Crystal record: Ba2Pd6CuP (R-3m)

The starting structure is a calculated one from the Alexandria database (agm004930012).

Method
Our DFT code relaxed the cell in r2SCAN, with our DFT code's soft PAW datasets, plane waves to 500 eV, Gaussian smearing of 0.1 eV. That geometry also served for the hybrid HSE06 (our DFT code). A copy was also relaxed with PBEsol (our DFT code) and the machine-learned potential PET-OMat-S.

Computing times, on virtual CPUs of a shared AMD EPYC server
Method | k-points | One run
r2SCAN (our DFT code) | 6×6×6 | 74 s on 1 CPU
r2SCAN (VASP) | 6×6×6 | not given
PBEsol (our DFT code) | 6×6×6 | 46 s on 1 CPU
HSE06 (our DFT code) | 6×6×6 | 2.2 min on 8 CPUs
HISS (our DFT code) | 6×6×6 | 46 s on 8 CPUs
PET-OMat-S | n/a | under 1 s on 1 CPU
One run is the wall time to compute the 10-atom cell from scratch, at fixed geometry with those k-points, plus any analysis of its bands, orbitals and charges, which differs between methods.

The formation energy's elemental references include orthorhombic P. HSE06 tends to make a metal's bands too wide and its moments too large, so a GGA is often nearer to measurement. The density of states is a broadened average over interpolated bands, and can be 20% or more from the value at the Fermi level itself.

Properties
Property | r2SCAN | HSE06 | PBEsol | PET-OMat-S
Formation energy (eV/atom) | −0.554 | n/a | −0.491 | −0.496
Volume per atom (Å³) | 20.59 | n/a | 19.99 | 21.25
Bulk modulus (GPa) | n/a | n/a | 100 | 81
Density of states at E_F (states/eV per atom) | 0.25 | 0.15 | 0.27 | n/a
Shear modulus (GPa) | n/a | n/a | 29 | 19
Debye temperature from elasticity (K) | n/a | n/a | 231 | 191
Highest phonon at Γ (cm⁻¹) | n/a | n/a | 416 | 385

It has no band gap in r2SCAN. It has none in HSE06 or HISS either.

Stability
At 0 K, PBEsol finds no imaginary vibration at the zone centre, though PET-OMat-S finds a vibration that is very soft or unstable.

Structure
The crystal is trigonal (R-3m). Its primitive cell in extended XYZ format, in Å:
10
Lattice="3.4169 1.9727 5.092 -3.4169 1.9727 5.092 0 -3.9455 5.092" pbc="T T T"
P 0 0 7.638
Cu 0 0 0
Pd 1.385 -0.8 9.373
Pd -1.385 0.8 5.903
Pd 0 1.599 9.373
Pd 0 -1.599 5.903
Pd -1.385 -0.8 9.373
Pd 1.385 0.8 5.903
Ba 0 0 3.181
Ba 0 0 12.095